Relaxed structures: HfTa2TiO8

In HfTa2TiO8 at 8 GPa, every Ta atom was replaced by V, W or Ir. Each began in the structure of HfTa2TiO8, and the atoms and the lattice relaxed at 8 GPa within its symmetry.

HfV2TiO8 (Pm), at 8 GPa, spin-polarized, relaxed in r2SCAN (VASP):
{"group": "Pm", "cell": {"a": 4.512, "b": 3.029, "c": 9.064, "beta": 90.11}, "sites": [["Hf", "1b", 0.9953, 0.5, 0.9967], ["O", "1a", 0.2048, 0, 0.1036], ["O", "1a", 0.2116, 0, 0.5977], ["O", "1a", 0.7876, 0, 0.8901], ["O", "1a", 0.8113, 0, 0.4061], ["O", "1b", 0.2983, 0.5, 0.359], ["O", "1b", 0.3166, 0.5, 0.8363], ["O", "1b", 0.6863, 0.5, 0.1637], ["O", "1b", 0.715, 0.5, 0.6459], ["Ti", "1a", 0.4957, 0, 0.2603], ["V", "1a", 0.4888, 0, 0.7384], ["V", "1b", 0.9886, 0.5, 0.5021]]}

HfV2TiO8 (Pm), at 8 GPa, spin-polarized, relaxed in PBEsol (VASP):
{"group": "Pm", "cell": {"a": 4.534, "b": 2.946, "c": 9.167, "beta": 90.03}, "sites": [["Hf", "1b", 0.9936, 0.5, 0.0021], ["O", "1a", 0.2058, 0, 0.4035], ["O", "1a", 0.219, 0, 0.8997], ["O", "1a", 0.7832, 0, 0.1078], ["O", "1a", 0.8076, 0, 0.5907], ["O", "1b", 0.2989, 0.5, 0.6438], ["O", "1b", 0.3098, 0.5, 0.1661], ["O", "1b", 0.6995, 0.5, 0.8332], ["O", "1b", 0.707, 0.5, 0.3523], ["Ti", "1a", 0.4943, 0, 0.7406], ["V", "1a", 0.4901, 0, 0.2624], ["V", "1b", 0.9913, 0.5, 0.4978]]}

HfW2TiO8 (Pm), at 8 GPa, relaxed in r2SCAN (VASP):
{"group": "Pm", "cell": {"a": 4.757, "b": 2.911, "c": 9.574, "beta": 90.09}, "sites": [["Hf", "1b", 0.994, 0.5, 0.9921], ["O", "1a", 0.198, 0, 0.8937], ["O", "1a", 0.2267, 0, 0.3995], ["O", "1a", 0.7867, 0, 0.605], ["O", "1a", 0.7877, 0, 0.1018], ["O", "1b", 0.2915, 0.5, 0.1499], ["O", "1b", 0.3, 0.5, 0.6511], ["O", "1b", 0.6806, 0.5, 0.8434], ["O", "1b", 0.7283, 0.5, 0.3558], ["Ti", "1a", 0.4988, 0, 0.748], ["W", "1a", 0.5028, 0, 0.2528], ["W", "1b", 0.0049, 0.5, 0.5069]]}

HfW2TiO8 (Pm), at 8 GPa, relaxed in PBEsol (VASP):
{"group": "Pm", "cell": {"a": 4.753, "b": 2.891, "c": 9.565, "beta": 90.1}, "sites": [["Hf", "1b", 0.9935, 0.5, 0.9917], ["O", "1a", 0.2006, 0, 0.8937], ["O", "1a", 0.2252, 0, 0.3997], ["O", "1a", 0.7873, 0, 0.1026], ["O", "1a", 0.7877, 0, 0.6052], ["O", "1b", 0.2906, 0.5, 0.1502], ["O", "1b", 0.2999, 0.5, 0.6504], ["O", "1b", 0.6817, 0.5, 0.843], ["O", "1b", 0.7264, 0.5, 0.3562], ["Ti", "1a", 0.499, 0, 0.7479], ["W", "1a", 0.5028, 0, 0.2528], ["W", "1b", 0.0053, 0.5, 0.5068]]}

HfIr2TiO8 (Pm), at 8 GPa, relaxed in r2SCAN (VASP):
{"group": "Pm", "cell": {"a": 4.532, "b": 3.125, "c": 9.16, "beta": 90.17}, "sites": [["Hf", "1b", 0.0008, 0.5, 0.0028], ["Ir", "1a", 0.5001, 0, 0.74], ["Ir", "1b", 0.9982, 0.5, 0.5018], ["O", "1a", 0.1906, 0, 0.5935], ["O", "1a", 0.2142, 0, 0.0989], ["O", "1a", 0.7974, 0, 0.8995], ["O", "1a", 0.8013, 0, 0.4065], ["O", "1b", 0.3029, 0.5, 0.3487], ["O", "1b", 0.309, 0.5, 0.8365], ["O", "1b", 0.6908, 0.5, 0.6489], ["O", "1b", 0.6939, 0.5, 0.1662], ["Ti", "1a", 0.5007, 0, 0.2567]]}

HfIr2TiO8 (Pm), at 8 GPa, relaxed in PBEsol (VASP):
{"group": "Pm", "cell": {"a": 4.514, "b": 3.115, "c": 9.126, "beta": 90.14}, "sites": [["Hf", "1b", 0.0007, 0.5, 0.0029], ["Ir", "1a", 0.4997, 0, 0.7396], ["Ir", "1b", 0.9982, 0.5, 0.5019], ["O", "1a", 0.1895, 0, 0.5935], ["O", "1a", 0.2151, 0, 0.0985], ["O", "1a", 0.7966, 0, 0.8985], ["O", "1a", 0.8028, 0, 0.4069], ["O", "1b", 0.3026, 0.5, 0.3495], ["O", "1b", 0.3101, 0.5, 0.836], ["O", "1b", 0.6895, 0.5, 0.6487], ["O", "1b", 0.6937, 0.5, 0.167], ["Ti", "1a", 0.5014, 0, 0.257]]}
